Orthorhombic GePb5C2 from first principles

GePb5C2 was derived from GeSi5C2 (Pmm2; itself made from Si by substitution) by replacing Si by Pb.

Method
r2SCAN: meta-GGA DFT (our DFT code), gave the structure
HSE06: hybrid DFT (our DFT code), relaxed for itself

Computing times, on virtual CPUs of a shared AMD EPYC server
Method | k-points | One run
r2SCAN (our DFT code) | 9×9×3 | 1.7 min on 1 CPU
r2SCAN (VASP) | 9×9×3 | not given
SCAN+rVV10 (VASP) | 9×9×3 | not given
LAK (VASP) | 9×9×3 | not given
HSE06 (our DFT code) | 7×7×3 | 81 s on 4 CPUs
One run is the wall time to compute the 8-atom cell from scratch, at fixed geometry with those k-points, plus any analysis of its bands, orbitals and charges, which differs between methods.

The cell's proportions changed by 51% as it relaxed. A machine-learned potential finds that this structure, once disturbed, distorts and gains at least 62 meV per atom. The formation energy's elemental references include diamond-cubic C. HSE06 tends to make a metal's bands too wide and its moments too large, so a GGA is often nearer to measurement. The density of states is a broadened average over interpolated bands, and can be 20% or more from the value at the Fermi level itself.

Structure
{"space_group": "Pmm2 (No. 25)", "abc_angstrom": [3.651, 3.666, 15.688], "angles": [90, 90, 90], "sites": [["C", "1a", 0, 0, 0.7977], ["C", "1d", 0.5, 0.5, 0.9731], ["Pb", "1c", 0.5, 0, 0.7087], ["Pb", "1b", 0, 0.5, 0.3381], ["Pb", "1d", 0.5, 0.5, 0.5427], ["Pb", "1c", 0.5, 0, 0.0602], ["Pb", "1b", 0, 0.5, 0.884], ["Ge", "1a", 0, 0, 0.1956]]}

Properties
Method | Formation energy (eV/atom) | Volume per atom (Å³) | Density of states at E_F (states/eV per atom) | Highest phonon at Γ (cm⁻¹)
r2SCAN | 0.862 | 26.25 | 0.32 | 537
HSE06 | 0.962 | 26.04 | 0.24 | 554

It has no band gap in r2SCAN. It has none in HSE06 either. With 12×12×4 k-points in place of 9×9×3, r2SCAN gives a density of states at E_F of 0.28 states/eV per atom. LAK in the program VASP disagrees on the volume per atom, giving 29.05 Å³. Local-orbital LDA in the program CP2K disagrees on the volume per atom, giving 23.82 Å³.

Stability
At 0 K, r2SCAN finds no imaginary vibration at the zone centre, though r2SCAN in the program VASP finds a vibration that is very soft or unstable. In r2SCAN it is unstable against its elements.